Relaxed structures: Li2TaNbO6

In Li2TaNbO6, every Nb atom was replaced by P, V, As or Sb. Each began in the structure of Li2TaNbO6, and the atoms and the lattice relaxed within its symmetry.

Li2TaVO6 (R3), relaxed in PBE:
{"group": "R3", "cell": {"a": 5.104, "c": 13.709}, "sites": [["Li", "3a", 0, 0, 0.275], ["Li", "3a", 0, 0, 0.7906], ["O", "9b", 0.0072, 0.3913, 0.7275], ["O", "9b", 0.052, 0.703, 0.5637], ["Ta", "3a", 0, 0, 0.501], ["V", "3a", 0, 0, 0.0034]]}

Li2TaVO6 (R3), held on the lattice of Li2TaNbO6, relaxed in PBE:
{"group": "R3", "cell": {"a": 5.19, "c": 13.965}, "sites": [["Li", "3a", 0, 0, 0.2046], ["Li", "3a", 0, 0, 0.7264], ["O", "9b", 0.0126, 0.622, 0.7707], ["O", "9b", 0.0691, 0.342, 0.6064], ["Ta", "3a", 0, 0, 0.4988], ["V", "3a", 0, 0, 0.9954]]}
